Relaxed structures: ZnSiAs2

In ZnSiAs2, one Zn atom in 16 was replaced by Sb, Au or Hg. All runs used one cell of 64 atoms, in which the atoms and the lattice relaxed.

ZnSiAs2 (I-42d), relaxed in B1WC (VASP):
{"group": "I-42d", "cell": {"a": 5.569, "c": 10.855}, "sites": [["As", "8d", 0.2373, 0.75, 0.625], ["Si", "4b", 0, 0, 0.5], ["Zn", "4a", 0, 0, 0]]}

Sb substituting for Zn in ZnSiAs2 (I-42d), 1 in 16, relaxed in r2SCAN (our DFT code):
{"group": "I-4", "cell": {"a": 11.337, "c": 21.694}, "sites": [["As", "8g", 0.1172, 0.6256, 0.5632], ["As", "8g", 0.1177, 0.1253, 0.0622], ["As", "8g", 0.1185, 0.6253, 0.0616], ["As", "8g", 0.1186, 0.1234, 0.5623], ["As", "8g", 0.1201, 0.3733, 0.1868], ["As", "8g", 0.1236, 0.8664, 0.1875], ["As", "8g", 0.1259, 0.8695, 0.6881], ["As", "8g", 0.1423, 0.3519, 0.682], ["Sb", "2d", 0, 0.5, 0.75], ["Si", "2a", 0, 0, 0], ["Si", "2b", 0, 0, 0.5], ["Si", "4f", 0, 0.5, 0.5005], ["Si", "8g", 0, 0.2511, 0.1244], ["Si", "8g", 0.0001, 0.754, 0.6247], ["Si", "8g", 0.2423, 0.7427, 0.2499], ["Zn", "2c", 0, 0.5, 0.25], ["Zn", "4e", 0, 0, 0.2496], ["Zn", "8g", 0.0006, 0.2507, 0.3755], ["Zn", "8g", 0.0035, 0.2468, 0.8763], ["Zn", "8g", 0.2493, 0.7498, 0.4997]]}

Sb substituting for Zn in ZnSiAs2 (I-42d), 1 in 16, relaxed in PBEsol (our DFT code):
{"group": "I-4", "cell": {"a": 11.276, "c": 21.795}, "sites": [["As", "8g", 0.1185, 0.6261, 0.5623], ["As", "8g", 0.1189, 0.1251, 0.0622], ["As", "8g", 0.1196, 0.6255, 0.0621], ["As", "8g", 0.1202, 0.1229, 0.5622], ["As", "8g", 0.1216, 0.3733, 0.1869], ["As", "8g", 0.1235, 0.8682, 0.1878], ["As", "8g", 0.1255, 0.8705, 0.6879], ["As", "8g", 0.1421, 0.3543, 0.6799], ["Sb", "2d", 0, 0.5, 0.75], ["Si", "2a", 0, 0, 0], ["Si", "2b", 0, 0, 0.5], ["Si", "4f", 0, 0.5, 0.0001], ["Si", "8g", 0.0003, 0.2507, 0.1247], ["Si", "8g", 0.0009, 0.7546, 0.6237], ["Si", "8g", 0.244, 0.7442, 0.2496], ["Zn", "2c", 0, 0.5, 0.25], ["Zn", "4e", 0, 0, 0.2499], ["Zn", "8g", 0.0007, 0.2508, 0.3753], ["Zn", "8g", 0.0055, 0.2458, 0.8773], ["Zn", "8g", 0.2497, 0.25, 0.5004]]}

Sb substituting for Zn in ZnSiAs2 (I-42d), 1 in 16, relaxed in HSE06 (VASP):
{"group": "I-4", "cell": {"a": 11.372, "c": 21.665}, "sites": [["As", "8g", 0.1158, 0.6256, 0.5632], ["As", "8g", 0.1166, 0.125, 0.0623], ["As", "8g", 0.1169, 0.1235, 0.5624], ["As", "8g", 0.1171, 0.6252, 0.0615], ["As", "8g", 0.12, 0.3719, 0.1867], ["As", "8g", 0.1237, 0.865, 0.1874], ["As", "8g", 0.126, 0.8681, 0.6882], ["As", "8g", 0.1411, 0.3511, 0.6827], ["Sb", "2d", 0, 0.5, 0.75], ["Si", "2a", 0, 0, 0], ["Si", "2b", 0, 0, 0.5], ["Si", "4f", 0, 0.5, 0.5006], ["Si", "8g", 0, 0.749, 0.1244], ["Si", "8g", 0.0004, 0.7536, 0.6249], ["Si", "8g", 0.2422, 0.7427, 0.2499], ["Zn", "2c", 0, 0.5, 0.25], ["Zn", "4e", 0, 0, 0.2495], ["Zn", "8g", 0.0004, 0.2506, 0.3754], ["Zn", "8g", 0.0033, 0.2475, 0.8759], ["Zn", "8g", 0.2494, 0.7499, 0.4996]]}

Au substituting for Zn in ZnSiAs2 (I-42d), 1 in 16, relaxed in r2SCAN (our DFT code):
{"group": "I-4", "cell": {"a": 11.256, "c": 21.75}, "sites": [["As", "8g", 0.1176, 0.6252, 0.5633], ["As", "8g", 0.1184, 0.6252, 0.062], ["As", "8g", 0.1184, 0.1249, 0.5624], ["As", "8g", 0.1189, 0.1252, 0.0625], ["As", "8g", 0.1233, 0.3708, 0.187], ["As", "8g", 0.1246, 0.8677, 0.1873], ["As", "8g", 0.1254, 0.8692, 0.6878], ["As", "8g", 0.1301, 0.3646, 0.6881], ["Au", "2d", 0, 0.5, 0.75], ["Si", "2a", 0, 0, 0], ["Si", "2b", 0, 0, 0.5], ["Si", "4f", 0, 0.5, 0.5005], ["Si", "8g", 0.0001, 0.2505, 0.1248], ["Si", "8g", 0.001, 0.2495, 0.626], ["Si", "8g", 0.2469, 0.7469, 0.2501], ["Zn", "2c", 0, 0.5, 0.25], ["Zn", "4e", 0, 0, 0.2497], ["Zn", "8g", 0.0005, 0.2498, 0.3755], ["Zn", "8g", 0.0006, 0.2504, 0.8745], ["Zn", "8g", 0.2491, 0.7497, 0.5002]]}

Au substituting for Zn in ZnSiAs2 (I-42d), 1 in 16, relaxed in PBEsol (our DFT code):
{"group": "I-4", "cell": {"a": 11.192, "c": 21.81}, "sites": [["As", "8g", 0.119, 0.6252, 0.5629], ["As", "8g", 0.1193, 0.1254, 0.0624], ["As", "8g", 0.1197, 0.1244, 0.5624], ["As", "8g", 0.12, 0.6252, 0.0622], ["As", "8g", 0.124, 0.3715, 0.1872], ["As", "8g", 0.1248, 0.8694, 0.6878], ["As", "8g", 0.1249, 0.8693, 0.1876], ["As", "8g", 0.129, 0.3678, 0.6867], ["Au", "2d", 0, 0.5, 0.75], ["Si", "2a", 0, 0, 0], ["Si", "2b", 0, 0, 0.5], ["Si", "4f", 0, 0.5, 0.5002], ["Si", "8g", 0.0002, 0.7494, 0.125], ["Si", "8g", 0.0014, 0.2498, 0.6254], ["Si", "8g", 0.2486, 0.7486, 0.2504], ["Zn", "2c", 0, 0.5, 0.25], ["Zn", "4e", 0, 0, 0.2499], ["Zn", "8g", 0.0007, 0.2495, 0.3751], ["Zn", "8g", 0.0007, 0.2494, 0.8753], ["Zn", "8g", 0.2492, 0.7497, 0.4999]]}

Au substituting for Zn in ZnSiAs2 (I-42d), 1 in 16, relaxed in HSE06 (VASP):
{"group": "I-4", "cell": {"a": 11.292, "c": 21.73}, "sites": [["As", "8g", 0.1162, 0.6252, 0.5633], ["As", "8g", 0.1169, 0.1252, 0.5625], ["As", "8g", 0.1169, 0.6251, 0.062], ["As", "8g", 0.1177, 0.1251, 0.0625], ["As", "8g", 0.1234, 0.3693, 0.187], ["As", "8g", 0.1245, 0.8663, 0.1873], ["As", "8g", 0.1255, 0.8679, 0.6877], ["As", "8g", 0.1295, 0.3636, 0.6885], ["Au", "2d", 0, 0.5, 0.75], ["Si", "2a", 0, 0, 0], ["Si", "2b", 0, 0, 0.5], ["Si", "4f", 0, 0.5, 0.5006], ["Si", "8g", 0.0002, 0.2505, 0.1247], ["Si", "8g", 0.0008, 0.2497, 0.6261], ["Si", "8g", 0.2469, 0.7469, 0.2499], ["Zn", "2c", 0, 0.5, 0.25], ["Zn", "4e", 0, 0, 0.2497], ["Zn", "8g", 0.0003, 0.2498, 0.3755], ["Zn", "8g", 0.0006, 0.2507, 0.8744], ["Zn", "8g", 0.2492, 0.7498, 0.5002]]}

Hg substituting for Zn in ZnSiAs2 (I-42d), 1 in 16, relaxed in r2SCAN (our DFT code):
{"group": "I-4", "cell": {"a": 11.247, "c": 21.872}, "sites": [["As", "8g", 0.1174, 0.1255, 0.0621], ["As", "8g", 0.1178, 0.6254, 0.5626], ["As", "8g", 0.1187, 0.1236, 0.5622], ["As", "8g", 0.1187, 0.6251, 0.0622], ["As", "8g", 0.1234, 0.3702, 0.1873], ["As", "8g", 0.1247, 0.868, 0.1876], ["As", "8g", 0.125, 0.8684, 0.6878], ["As", "8g", 0.1328, 0.3621, 0.6837], ["Hg", "2d", 0, 0.5, 0.75], ["Si", "2a", 0, 0, 0], ["Si", "2b", 0, 0, 0.5], ["Si", "4f", 0, 0.5, 0.5], ["Si", "8g", 0.0003, 0.7496, 0.1249], ["Si", "8g", 0.0004, 0.248, 0.6244], ["Si", "8g", 0.2476, 0.7479, 0.2503], ["Zn", "2c", 0, 0.5, 0.25], ["Zn", "4e", 0, 0, 0.2499], ["Zn", "8g", 0.0005, 0.2501, 0.375], ["Zn", "8g", 0.0016, 0.2477, 0.8763], ["Zn", "8g", 0.2495, 0.7499, 0.4998]]}

Hg substituting for Zn in ZnSiAs2 (I-42d), 1 in 16, relaxed in PBEsol (our DFT code):
{"group": "I-4", "cell": {"a": 11.207, "c": 21.843}, "sites": [["As", "8g", 0.1184, 0.1255, 0.0621], ["As", "8g", 0.1189, 0.6255, 0.5625], ["As", "8g", 0.1198, 0.1236, 0.5623], ["As", "8g", 0.1198, 0.6252, 0.0623], ["As", "8g", 0.1235, 0.3713, 0.1873], ["As", "8g", 0.1247, 0.8691, 0.1876], ["As", "8g", 0.125, 0.8694, 0.6878], ["As", "8g", 0.1329, 0.3634, 0.6837], ["Hg", "2d", 0, 0.5, 0.75], ["Si", "2a", 0, 0, 0], ["Si", "2b", 0, 0, 0.5], ["Si", "4f", 0, 0.5, 0], ["Si", "8g", 0.0002, 0.7495, 0.125], ["Si", "8g", 0.0004, 0.2481, 0.6244], ["Si", "8g", 0.2477, 0.748, 0.2503], ["Zn", "2c", 0, 0.5, 0.25], ["Zn", "4e", 0, 0, 0.2499], ["Zn", "8g", 0.0006, 0.25, 0.3749], ["Zn", "8g", 0.0019, 0.2475, 0.8764], ["Zn", "8g", 0.2496, 0.75, 0.4998]]}

Hg substituting for Zn in ZnSiAs2 (I-42d), 1 in 16, relaxed in B1WC (VASP):
{"group": "I-4", "cell": {"a": 11.169, "c": 21.733}, "sites": [["As", "8g", 0.1175, 0.1255, 0.0621], ["As", "8g", 0.118, 0.6254, 0.5625], ["As", "8g", 0.1188, 0.1237, 0.5623], ["As", "8g", 0.1189, 0.6251, 0.0623], ["As", "8g", 0.1235, 0.3703, 0.1873], ["As", "8g", 0.1247, 0.8682, 0.1876], ["As", "8g", 0.125, 0.8684, 0.6878], ["As", "8g", 0.1327, 0.3626, 0.6838], ["Hg", "2d", 0, 0.5, 0.75], ["Si", "2a", 0, 0, 0], ["Si", "2b", 0, 0, 0.5], ["Si", "4f", 0, 0.5, 0], ["Si", "8g", 0.0002, 0.7495, 0.125], ["Si", "8g", 0.0003, 0.2482, 0.6244], ["Si", "8g", 0.2478, 0.748, 0.2503], ["Zn", "2c", 0, 0.5, 0.25], ["Zn", "4e", 0, 0, 0.2499], ["Zn", "8g", 0.0005, 0.25, 0.3749], ["Zn", "8g", 0.0017, 0.2476, 0.8763], ["Zn", "8g", 0.2496, 0.75, 0.4998]]}

Hg substituting for Zn in ZnSiAs2 (I-42d), 1 in 16, relaxed in HSE06 (VASP):
{"group": "I-4", "cell": {"a": 11.282, "c": 21.86}, "sites": [["As", "8g", 0.1161, 0.1254, 0.0622], ["As", "8g", 0.1165, 0.6254, 0.5626], ["As", "8g", 0.1173, 0.1238, 0.5623], ["As", "8g", 0.1173, 0.6251, 0.0623], ["As", "8g", 0.1235, 0.3686, 0.1873], ["As", "8g", 0.1247, 0.8667, 0.1876], ["As", "8g", 0.125, 0.867, 0.6878], ["As", "8g", 0.1321, 0.3614, 0.6841], ["Hg", "2d", 0, 0.5, 0.75], ["Si", "2a", 0, 0, 0], ["Si", "2b", 0, 0, 0.5], ["Si", "4f", 0, 0.5, 0.5], ["Si", "8g", 0.0002, 0.7496, 0.1249], ["Si", "8g", 0.0003, 0.2482, 0.6245], ["Si", "8g", 0.2478, 0.7481, 0.2502], ["Zn", "2c", 0, 0.5, 0.25], ["Zn", "4e", 0, 0, 0.2499], ["Zn", "8g", 0.0004, 0.25, 0.375], ["Zn", "8g", 0.0014, 0.248, 0.8762], ["Zn", "8g", 0.2496, 0.75, 0.4999]]}
